Relaxed structures: MoCo3

In MoCo3, one Co atom in 18 was replaced by Ga or Ge. All runs used one cell of 24 atoms, in which the atoms and the lattice relaxed.

Ga substituting for Co in MoCo3 (P63/mmc), 1 in 18, spin-polarized, relaxed in PBEsol:
24
Lattice="2.5405 4.3616 -4.0531 2.5405 -4.3616 -4.0531 -5.0798 0 -4.0524" pbc="T T T"
Co -1.25 -0.731 -9.135
Co 1.248 -0.728 -9.139
Co 0.004 1.403 -9.112
Co -1.314 -3.632 -7.095
Mo -2.615 -1.457 -7.08
Mo 2.616 -1.457 -7.105
Ga 0.001 -1.341 -7.093
Co -1.256 0.742 -7.101
Co 1.258 0.742 -7.084
Co 3.865 0.706 -7.086
Mo 0.001 2.93 -7.092
Co -2.536 2.953 -7.086
Co 2.541 -2.942 -5.066
Co -3.857 -0.705 -5.056
Co 1.251 -0.731 -5.05
Mo -2.542 1.402 -5.135
Co -0.002 1.403 -5.073
Mo 2.541 1.447 -5.066
Co 1.318 3.657 -5.076
Mo 0.003 -2.959 -4.997
Co -1.247 -0.728 -5.046
Co -0.003 -1.408 -3.046
Co -1.225 0.73 -3.037
Co 1.216 0.706 -3.047

Ge substituting for Co in MoCo3 (P63/mmc), 1 in 18, spin-polarized, relaxed in PBEsol:
24
Lattice="2.5397 4.3635 -4.0556 2.5397 -4.3635 -4.0556 -5.0772 0 -4.0542" pbc="T T T"
Co -1.251 -0.734 -9.131
Co 1.248 -0.729 -9.137
Co 0.003 1.406 -9.12
Co -1.31 -3.633 -7.093
Mo -2.62 -1.468 -7.083
Mo 2.623 -1.468 -7.11
Ge 0.001 -1.317 -7.096
Co -1.256 0.743 -7.103
Co 1.258 0.743 -7.09
Co 3.86 0.702 -7.086
Mo 0.001 2.929 -7.096
Co -2.531 2.957 -7.088
Co 2.54 -2.946 -5.069
Co -3.853 -0.706 -5.059
Co -1.246 -0.729 -5.056
Co 1.254 -0.734 -5.062
Mo -2.544 1.403 -5.136
Co 0 1.406 -5.073
Mo 2.54 1.453 -5.069
Co 1.316 3.658 -5.078
Mo 0.007 -2.961 -5.001
Co 1.22 0.702 -3.053
Co -0.006 -1.407 -3.05
Co -1.227 0.73 -3.045

Ge substituting for Co in MoCo3 (P63/mmc), 1 in 18, spin-polarized, relaxed in r2SCAN (doubtful):
24
Lattice="2.5446 4.3753 -4.1301 2.5446 -4.3753 -4.1301 -5.1063 0 -4.1408" pbc="T T T"
Co -1.269 -0.741 -9.313
Co 1.244 -0.74 -9.311
Co -0.013 1.418 -9.295
Co -1.321 -3.649 -7.233
Mo -2.634 -1.464 -7.232
Mo 2.614 -1.464 -7.235
Ge -0.01 -1.323 -7.234
Co 3.854 0.723 -7.222
Co -1.283 0.764 -7.249
Co 1.263 0.764 -7.219
Mo -0.01 2.942 -7.234
Co -2.549 2.968 -7.227
Co 2.543 -2.97 -5.164
Co -3.864 -0.732 -5.165
Co -1.264 -0.74 -5.157
Co 1.249 -0.741 -5.155
Mo -2.561 1.406 -5.228
Co -0.007 1.418 -5.173
Mo 2.543 1.443 -5.164
Co 1.3 3.643 -5.173
Mo -0.003 -2.969 -5.11
Co -0.016 -1.408 -3.111
Co -1.243 0.727 -3.105
Co 1.232 0.723 -3.105
